Relaxed structures: Ta3NbRu4

A uniaxial stress strained Ta3NbRu4 along [110]. Positive strain is tensile. Indices refer to the conventional cell of the ordered crystal (I4/mmm). On the cubic axes of the simpler crystal in which Nb and Ta aren't told apart, [110] is of the type <100>. The atoms and the rest of the lattice relaxed, so that the only stress is the imposed one.

Ta3NbRu4 (I4/mmm), unstable to distortion according to a learned potential, relaxed in r2SCAN (VASP):
{"group": "I4/mmm", "cell": {"a": 4.31, "c": 13.66}, "sites": [["Nb", "2a", 0, 0, 0], ["Ru", "8g", 0, 0.5, 0.1336], ["Ta", "2b", 0, 0, 0.5], ["Ta", "4e", 0, 0, 0.2503]]}

Ta3NbRu4 (I4/mmm), unstable to distortion according to a learned potential, relaxed in PBEsol (VASP):
{"group": "I4/mmm", "cell": {"a": 4.278, "c": 13.588}, "sites": [["Nb", "2a", 0, 0, 0], ["Ru", "8g", 0, 0.5, 0.1325], ["Ta", "2b", 0, 0, 0.5], ["Ta", "4e", 0, 0, 0.2502]]}

Ta3NbRu4 (I4/mmm), -1.6% uniaxial strain along [110], relaxed in r2SCAN (VASP):
{"group": "Fmmm", "cell": {"a": 5.998, "b": 6.114, "c": 13.74}, "sites": [["Nb", "4a", 0, 0, 0], ["Ru", "16j", 0.25, 0.25, 0.1334], ["Ta", "4b", 0, 0, 0.5], ["Ta", "8i", 0, 0, 0.2503]]}

Ta3NbRu4 (I4/mmm), -1.6% uniaxial strain along [110], relaxed in PBEsol (VASP):
{"group": "Fmmm", "cell": {"a": 5.953, "b": 6.067, "c": 13.681}, "sites": [["Nb", "4a", 0, 0, 0], ["Ru", "16j", 0.25, 0.25, 0.1323], ["Ta", "4b", 0, 0, 0.5], ["Ta", "8i", 0, 0, 0.2502]]}

Ta3NbRu4 (I4/mmm), -0.8% uniaxial strain along [110], relaxed in r2SCAN (VASP):
{"group": "Fmmm", "cell": {"a": 6.046, "b": 6.105, "c": 13.701}, "sites": [["Nb", "4a", 0, 0, 0], ["Ru", "16j", 0.25, 0.25, 0.1335], ["Ta", "4b", 0, 0, 0.5], ["Ta", "8i", 0, 0, 0.2503]]}

Ta3NbRu4 (I4/mmm), -0.8% uniaxial strain along [110], relaxed in PBEsol (VASP):
{"group": "Fmmm", "cell": {"a": 6.002, "b": 6.058, "c": 13.637}, "sites": [["Nb", "4a", 0, 0, 0], ["Ru", "16j", 0.25, 0.25, 0.1325], ["Ta", "4b", 0, 0, 0.5], ["Ta", "8i", 0, 0, 0.2502]]}

Ta3NbRu4 (I4/mmm), +0.8% uniaxial strain along [110], relaxed in r2SCAN (VASP):
{"group": "Fmmm", "cell": {"a": 6.086, "b": 6.144, "c": 13.621}, "sites": [["Nb", "4a", 0, 0, 0], ["Ru", "16j", 0.25, 0.25, 0.1337], ["Ta", "4b", 0, 0, 0.5], ["Ta", "8i", 0, 0, 0.2503]]}

Ta3NbRu4 (I4/mmm), +0.8% uniaxial strain along [110], relaxed in PBEsol (VASP):
{"group": "Fmmm", "cell": {"a": 6.043, "b": 6.099, "c": 13.539}, "sites": [["Nb", "4a", 0, 0, 0], ["Ru", "16j", 0.25, 0.25, 0.1326], ["Ta", "4b", 0, 0, 0.5], ["Ta", "8i", 0, 0, 0.2502]]}

Ta3NbRu4 (I4/mmm), +1.6% uniaxial strain along [110], relaxed in r2SCAN (VASP):
{"group": "Fmmm", "cell": {"a": 6.077, "b": 6.193, "c": 13.58}, "sites": [["Nb", "4a", 0, 0, 0], ["Ru", "16j", 0.25, 0.25, 0.1337], ["Ta", "4b", 0, 0, 0.5], ["Ta", "8i", 0, 0, 0.2503]]}

Ta3NbRu4 (I4/mmm), +1.6% uniaxial strain along [110], relaxed in PBEsol (VASP):
{"group": "Fmmm", "cell": {"a": 6.035, "b": 6.147, "c": 13.488}, "sites": [["Nb", "4a", 0, 0, 0], ["Ru", "16j", 0.25, 0.25, 0.1325], ["Ta", "4b", 0, 0, 0.5], ["Ta", "8i", 0, 0, 0.2502]]}

Ta3NbRu4 (I4/mmm), +1.6% uniaxial strain along [110], other dimensions held, relaxed in r2SCAN (VASP):
{"group": "Fmmm", "cell": {"a": 6.095, "b": 6.193, "c": 13.662}, "sites": [["Nb", "4a", 0, 0, 0], ["Ru", "16j", 0.25, 0.25, 0.134], ["Ta", "4b", 0, 0, 0.5], ["Ta", "8i", 0, 0, 0.2503]]}

Ta3NbRu4 (I4/mmm), +1.6% uniaxial strain along [110], other dimensions held, relaxed in PBEsol (VASP):
{"group": "Fmmm", "cell": {"a": 6.05, "b": 6.147, "c": 13.588}, "sites": [["Nb", "4a", 0, 0, 0], ["Ru", "16j", 0.25, 0.25, 0.1329], ["Ta", "4b", 0, 0, 0.5], ["Ta", "8i", 0, 0, 0.2502]]}
